Relaxed structures: In2S3

In In2S3, one S atom in 18 was replaced by Si, Ge or I. All runs used one cell of 30 atoms, in which the atoms and the lattice relaxed.

In2S3 (R-3c), relaxed in vdW-DF2 (VASP):
{"group": "R-3c", "cell": {"a": 6.847, "c": 18.352}, "sites": [["In", "12c", 0, 0, 0.1421], ["S", "18e", 0, 0.2976, 0.75]]}

In2S3 (R-3c), relaxed in r2SCAN+rVV10 (our DFT code):
{"group": "R-3c", "cell": {"a": 6.58, "c": 17.645}, "sites": [["In", "12c", 0, 0, 0.1454], ["S", "18e", 0, 0.2995, 0.75]]}

In2S3 (R-3c), relaxed in HISS (our DFT code):
{"group": "R-3c", "cell": {"a": 6.544, "c": 17.555}, "sites": [["In", "12c", 0, 0, 0.1442], ["S", "18e", 0, 0.2986, 0.75]]}

Ge substituting for S in In2S3 (R-3c), 1 in 18, relaxed in r2SCAN (our DFT code):
{"group": "C2", "cell": {"a": 11.645, "b": 6.707, "c": 18.223, "beta": 102.7}, "sites": [["Ge", "2a", 0, 0.9191, 0], ["In", "4c", 0.0363, 0.6566, 0.6035], ["In", "4c", 0.0894, 0.153, 0.2661], ["In", "4c", 0.1214, 0.6678, 0.8543], ["In", "4c", 0.134, 0.2218, 0.9731], ["In", "4c", 0.1867, 0.1542, 0.5594], ["In", "4c", 0.2396, 0.653, 0.239], ["S", "2b", 0, 0.3565, 0.5], ["S", "4c", 0.063, 0.8615, 0.1618], ["S", "4c", 0.0685, 0.0055, 0.6642], ["S", "4c", 0.1045, 0.304, 0.8255], ["S", "4c", 0.1249, 0.4998, 0.336], ["S", "4c", 0.1499, 0.8036, 0.5004], ["S", "4c", 0.1529, 0.5988, 0.9927], ["S", "4c", 0.1984, 0.3251, 0.167], ["S", "4c", 0.226, 0.4574, 0.6631]]}

Ge substituting for S in In2S3 (R-3c), 1 in 18, relaxed in PBEsol (our DFT code):
{"group": "C2", "cell": {"a": 11.586, "b": 6.668, "c": 18.014, "beta": 102.9}, "sites": [["Ge", "2b", 0, 0.5691, 0.5], ["In", "4c", 0.0368, 0.3235, 0.1048], ["In", "4c", 0.0894, 0.8209, 0.7662], ["In", "4c", 0.1223, 0.3363, 0.355], ["In", "4c", 0.132, 0.8851, 0.4753], ["In", "4c", 0.1867, 0.8205, 0.0592], ["In", "4c", 0.2385, 0.3204, 0.7364], ["S", "2a", 0, 0.0249, 0], ["S", "4c", 0.062, 0.5321, 0.6588], ["S", "4c", 0.07, 0.6734, 0.1653], ["S", "4c", 0.1036, 0.972, 0.3265], ["S", "4c", 0.1257, 0.1684, 0.8353], ["S", "4c", 0.1489, 0.4691, 0.0004], ["S", "4c", 0.1511, 0.2676, 0.495], ["S", "4c", 0.1949, 0.9913, 0.664], ["S", "4c", 0.2265, 0.1226, 0.1638]]}

Ge substituting for S in In2S3 (R-3c), 1 in 18, relaxed in r2SCAN+rVV10 (our DFT code):
{"group": "C2", "cell": {"a": 11.596, "b": 6.69, "c": 18.067, "beta": 102.73}, "sites": [["Ge", "2b", 0, 0.583, 0.5], ["In", "4c", 0.0363, 0.3231, 0.1041], ["In", "4c", 0.09, 0.8201, 0.7658], ["In", "4c", 0.1206, 0.3353, 0.3548], ["In", "4c", 0.1342, 0.8878, 0.4746], ["In", "4c", 0.1865, 0.8202, 0.0594], ["In", "4c", 0.2397, 0.3197, 0.7376], ["S", "2a", 0, 0.0226, 0], ["S", "4c", 0.0637, 0.5299, 0.6603], ["S", "4c", 0.0683, 0.672, 0.1648], ["S", "4c", 0.1034, 0.9715, 0.3261], ["S", "4c", 0.1252, 0.1667, 0.8355], ["S", "4c", 0.1499, 0.4698, 0.0004], ["S", "4c", 0.1521, 0.2649, 0.4945], ["S", "4c", 0.1978, 0.9918, 0.6652], ["S", "4c", 0.2258, 0.1241, 0.1635]]}

Ge substituting for S in In2S3 (R-3c), 1 in 18, relaxed in HSE06 (our DFT code):
{"group": "C2", "cell": {"a": 11.622, "b": 6.692, "c": 18.212, "beta": 102.68}, "sites": [["Ge", "2b", 0, 0.5838, 0.5], ["In", "4c", 0.0364, 0.3241, 0.1041], ["In", "4c", 0.0897, 0.8196, 0.7675], ["In", "4c", 0.1218, 0.3345, 0.3539], ["In", "4c", 0.1342, 0.887, 0.4716], ["In", "4c", 0.1863, 0.8218, 0.0582], ["In", "4c", 0.2389, 0.3198, 0.7392], ["S", "2a", 0, 0.0251, 0], ["S", "4c", 0.0624, 0.5286, 0.6627], ["S", "4c", 0.0688, 0.6733, 0.1637], ["S", "4c", 0.1044, 0.9709, 0.3245], ["S", "4c", 0.1255, 0.1668, 0.8366], ["S", "4c", 0.1493, 0.4706, 0.0004], ["S", "4c", 0.1529, 0.2639, 0.4918], ["S", "4c", 0.1985, 0.9912, 0.6683], ["S", "4c", 0.2258, 0.1234, 0.1625]]}

Ge substituting for S in In2S3 (R-3c), 1 in 18, relaxed in HISS (our DFT code):
{"group": "C2", "cell": {"a": 11.5, "b": 6.666, "c": 18.181, "beta": 102.69}, "sites": [["Ge", "2a", 0, 0.9219, 0], ["In", "4c", 0.0372, 0.6577, 0.6041], ["In", "4c", 0.0892, 0.1532, 0.2688], ["In", "4c", 0.1237, 0.6681, 0.8535], ["In", "4c", 0.13, 0.2223, 0.9681], ["In", "4c", 0.1858, 0.1542, 0.5575], ["In", "4c", 0.2372, 0.6539, 0.24], ["S", "2b", 0, 0.3574, 0.5], ["S", "4c", 0.0615, 0.8621, 0.166], ["S", "4c", 0.0694, 0.0064, 0.6623], ["S", "4c", 0.1049, 0.3054, 0.8221], ["S", "4c", 0.125, 0.5004, 0.3379], ["S", "4c", 0.1497, 0.8039, 0.5003], ["S", "4c", 0.1588, 0.589, 0.9892], ["S", "4c", 0.1979, 0.3258, 0.1708], ["S", "4c", 0.2259, 0.4579, 0.6614]]}

I substituting for S in In2S3 (R-3c), 1 in 18, relaxed in r2SCAN (our DFT code):
{"group": "C2", "cell": {"a": 11.527, "b": 6.685, "c": 18.193, "beta": 93.08}, "sites": [["I", "2a", 0, 0.994, 0], ["In", "4c", 0.0086, 0.3394, 0.601], ["In", "4c", 0.0394, 0.335, 0.8788], ["In", "4c", 0.1465, 0.8358, 0.2375], ["In", "4c", 0.1612, 0.8409, 0.4397], ["In", "4c", 0.1851, 0.8413, 0.7214], ["In", "4c", 0.2044, 0.798, 0.9253], ["S", "2b", 0, 0.6407, 0.5], ["S", "4c", 0.0033, 0.9916, 0.3368], ["S", "4c", 0.0441, 0.6851, 0.8236], ["S", "4c", 0.1483, 0.4814, 0.9932], ["S", "4c", 0.1504, 0.1902, 0.5], ["S", "4c", 0.1514, 0.1874, 0.1741], ["S", "4c", 0.1528, 0.5388, 0.3376], ["S", "4c", 0.1969, 0.4896, 0.6632], ["S", "4c", 0.2002, 0.1283, 0.8297]]}

I substituting for S in In2S3 (R-3c), 1 in 18, relaxed in PBEsol (our DFT code):
{"group": "C2", "cell": {"a": 11.475, "b": 6.653, "c": 18.026, "beta": 92.82}, "sites": [["I", "2b", 0, 0.3304, 0.5], ["In", "4c", 0.0085, 0.6724, 0.1022], ["In", "4c", 0.0369, 0.669, 0.3797], ["In", "4c", 0.148, 0.1687, 0.7359], ["In", "4c", 0.1615, 0.1738, 0.9405], ["In", "4c", 0.1838, 0.175, 0.2208], ["In", "4c", 0.2035, 0.1302, 0.4264], ["S", "2a", 0, 0.9708, 0], ["S", "4c", 0.0054, 0.3234, 0.8365], ["S", "4c", 0.0442, 0.0193, 0.3241], ["S", "4c", 0.1449, 0.8149, 0.4955], ["S", "4c", 0.1492, 0.5245, 0], ["S", "4c", 0.1531, 0.875, 0.837], ["S", "4c", 0.1535, 0.5221, 0.6745], ["S", "4c", 0.1976, 0.8221, 0.1633], ["S", "4c", 0.1985, 0.4589, 0.3309]]}

I substituting for S in In2S3 (R-3c), 1 in 18, relaxed in vdW-DF2 (VASP):
{"group": "C2", "cell": {"a": 11.936, "b": 6.974, "c": 18.878, "beta": 94.32}, "sites": [["I", "2b", 0, 0.3124, 0.5], ["In", "4c", 0.0116, 0.6765, 0.104], ["In", "4c", 0.0492, 0.6637, 0.37], ["In", "4c", 0.1407, 0.1729, 0.7347], ["In", "4c", 0.1588, 0.1806, 0.9435], ["In", "4c", 0.1913, 0.1789, 0.2164], ["In", "4c", 0.2071, 0.1181, 0.4292], ["S", "2a", 0, 0.978, 0], ["S", "4c", 0.0001, 0.3292, 0.8364], ["S", "4c", 0.0536, 0.0168, 0.3213], ["S", "4c", 0.1451, 0.8032, 0.4908], ["S", "4c", 0.1465, 0.5217, 0.6719], ["S", "4c", 0.1476, 0.8781, 0.8373], ["S", "4c", 0.1494, 0.5302, 0.0002], ["S", "4c", 0.2032, 0.8267, 0.1628], ["S", "4c", 0.2091, 0.4583, 0.3284]]}

I substituting for S in In2S3 (R-3c), 1 in 18, relaxed in r2SCAN+rVV10 (our DFT code):
{"group": "C2", "cell": {"a": 11.484, "b": 6.656, "c": 18.057, "beta": 92.67}, "sites": [["I", "2a", 0, 0.9936, 0], ["In", "4c", 0.0079, 0.3391, 0.6015], ["In", "4c", 0.0352, 0.3368, 0.8812], ["In", "4c", 0.149, 0.8349, 0.2368], ["In", "4c", 0.1619, 0.8406, 0.4399], ["In", "4c", 0.1829, 0.8414, 0.7218], ["In", "4c", 0.2027, 0.7978, 0.9253], ["S", "2b", 0, 0.64, 0.5], ["S", "4c", 0.0046, 0.991, 0.3367], ["S", "4c", 0.0413, 0.6848, 0.8244], ["S", "4c", 0.1476, 0.4818, 0.9954], ["S", "4c", 0.1504, 0.1899, 0.5], ["S", "4c", 0.1533, 0.1871, 0.1746], ["S", "4c", 0.1544, 0.5387, 0.3374], ["S", "4c", 0.1954, 0.4897, 0.6634], ["S", "4c", 0.1969, 0.1294, 0.8308]]}

I substituting for S in In2S3 (R-3c), 1 in 18, relaxed in HSE06 (our DFT code):
{"group": "C2", "cell": {"a": 11.515, "b": 6.68, "c": 18.175, "beta": 93.41}, "sites": [["I", "2a", 0, 0.9942, 0], ["In", "4c", 0.0093, 0.3396, 0.601], ["In", "4c", 0.0435, 0.3335, 0.8763], ["In", "4c", 0.1442, 0.8366, 0.2368], ["In", "4c", 0.1607, 0.8412, 0.44], ["In", "4c", 0.1866, 0.8413, 0.7194], ["In", "4c", 0.2068, 0.7971, 0.9254], ["S", "2b", 0, 0.6416, 0.5], ["S", "4c", 0.0029, 0.9927, 0.3367], ["S", "4c", 0.0475, 0.6855, 0.8227], ["S", "4c", 0.1488, 0.482, 0.9916], ["S", "4c", 0.1495, 0.1886, 0.1737], ["S", "4c", 0.1505, 0.1903, 0.5], ["S", "4c", 0.1509, 0.5396, 0.3377], ["S", "4c", 0.1983, 0.4882, 0.6634], ["S", "4c", 0.2025, 0.1259, 0.8283]]}
